Relaxed structures: La2Pd3AgGe4

One point defect at a time was put into La2Pd3AgGe4: Pd vacancy (4-fold site); Ge-on-Pd antisite (5-fold site). The perfect cell has 30 atoms. Its lattice was held, and the atoms relaxed.

La2Pd3AgGe4 (P-4m2), relaxed in r2SCAN:
{"group": "P-4m2", "cell": {"a": 4.396, "c": 10.265}, "sites": [["Ag", "1b", 0.5, 0.5, 0], ["Ge", "1c", 0.5, 0.5, 0.5], ["Ge", "1d", 0, 0, 0.5], ["Ge", "2g", 0, 0.5, 0.1371], ["La", "2g", 0, 0.5, 0.7454], ["Pd", "1a", 0, 0, 0], ["Pd", "2g", 0, 0.5, 0.3792]]}

La2Pd3AgGe4 (P-4m2), relaxed in PBEsol:
{"group": "P-4m2", "cell": {"a": 4.353, "c": 10.177}, "sites": [["Ag", "1b", 0.5, 0.5, 0], ["Ge", "1c", 0.5, 0.5, 0.5], ["Ge", "1d", 0, 0, 0.5], ["Ge", "2g", 0, 0.5, 0.1366], ["La", "2g", 0, 0.5, 0.7451], ["Pd", "1a", 0, 0, 0], ["Pd", "2g", 0, 0.5, 0.378]]}

A neutral Pd vacancy (4-fold site) in La2Pd3AgGe4 (P-4m2), 30-atom cell, relaxed in r2SCAN:
{"group": "C222", "cell": {"a": 6.217, "b": 18.65, "c": 10.265}, "sites": [["Ag", "2b", 0, 0.5, 0], ["Ag", "4g", 0, 0.1644, 0], ["Ge", "2c", 0, 0.5, 0.5], ["Ge", "2d", 0, 0, 0.5], ["Ge", "4h", 0, 0.1666, 0.5], ["Ge", "4h", 0, 0.3343, 0.5], ["Ge", "4k", 0.25, 0.25, 0.1375], ["Ge", "8l", 0.2345, 0.412, 0.8616], ["La", "4k", 0.25, 0.25, 0.7462], ["La", "8l", 0.2481, 0.0826, 0.252], ["Pd", "4g", 0, 0.33, 0], ["Pd", "4k", 0.25, 0.25, 0.3796], ["Pd", "8l", 0.2489, 0.0827, 0.6212]]}

A neutral Pd vacancy (4-fold site) in La2Pd3AgGe4 (P-4m2), 30-atom cell, relaxed in PBEsol:
{"group": "C222", "cell": {"a": 6.156, "b": 18.468, "c": 10.177}, "sites": [["Ag", "2b", 0, 0.5, 0], ["Ag", "4g", 0, 0.1654, 0], ["Ge", "2c", 0, 0.5, 0.5], ["Ge", "2d", 0, 0, 0.5], ["Ge", "4h", 0, 0.1663, 0.5], ["Ge", "4h", 0, 0.3347, 0.5], ["Ge", "4k", 0.25, 0.25, 0.1381], ["Ge", "8l", 0.2372, 0.4126, 0.8637], ["La", "4k", 0.25, 0.25, 0.7453], ["La", "8l", 0.2494, 0.0829, 0.2527], ["Pd", "4g", 0, 0.33, 0], ["Pd", "4k", 0.25, 0.25, 0.3794], ["Pd", "8l", 0.2485, 0.0825, 0.6234]]}

A neutral Ge-on-Pd antisite (5-fold site) in La2Pd3AgGe4 (P-4m2), 30-atom cell, relaxed in r2SCAN:
30
Lattice="4.3958 4.3958 0 -8.7915 4.3958 0 0 0 10.2651" pbc="T T T"
Ag -2.263 2.183 0.005
Ag -6.529 6.608 0.005
Ge -6.597 4.396 1.403
Ge -2.195 4.395 1.403
Ge 2.198 4.396 1.443
La -4.417 2.217 2.574
La 0 2.198 2.556
La -4.375 6.575 2.574
Pd -6.618 4.416 3.902
Pd -2.174 4.376 3.902
Pd 2.198 4.396 3.953
Ge -2.242 2.209 5.105
Ge -4.396 4.396 5.096
Ge -0.011 4.438 5.112
Ge -6.55 6.583 5.105
Ge -2.198 6.594 5.101
Ge -4.385 8.749 5.112
Pd -4.412 2.217 6.36
Pd -4.379 6.575 6.36
Ge 0 2.198 6.525
La -6.601 4.403 7.646
La -2.19 4.388 7.646
La 2.198 4.396 7.631
Ge -4.419 2.217 8.838
Ge -4.372 6.574 8.838
Ge 0 2.198 9.015
Pd -4.396 4.396 10.251
Pd 0.012 4.442 10.263
Ag -2.198 6.594 10.257
Pd -4.408 8.745 10.263

A neutral Ge-on-Pd antisite (5-fold site) in La2Pd3AgGe4 (P-4m2), 30-atom cell, relaxed in PBEsol:
30
Lattice="4.353 4.353 0 -8.706 4.353 0 0 0 10.1775" pbc="T T T"
Ag -2.25 2.164 0.005
Pd 0.01 4.408 -0.001
Ag -6.456 6.542 0.005
Pd -4.363 8.651 -0.001
Ge -6.532 4.353 1.384
Ge -2.174 4.353 1.384
Ge 2.176 4.353 1.423
La 0 2.176 2.527
La -4.373 2.195 2.562
La -4.332 6.511 2.562
Pd -2.151 4.331 3.854
Pd -6.555 4.375 3.854
Pd 2.176 4.353 3.902
Ge -4.353 4.353 5.047
Ge -2.208 2.185 5.062
Ge -0.008 4.385 5.069
Ge -6.498 6.521 5.062
Ge -2.177 6.529 5.053
Ge -4.345 8.674 5.069
Pd -4.366 2.194 6.309
Pd -4.34 6.512 6.309
Ge 0 2.176 6.503
La -2.164 4.341 7.575
La -6.542 4.365 7.575
La 2.176 4.353 7.566
Ge -4.382 2.201 8.761
Ge -4.324 6.505 8.761
Ge 0 2.176 8.974
Pd -4.353 4.353 10.164
Ag -2.177 6.529 10.169
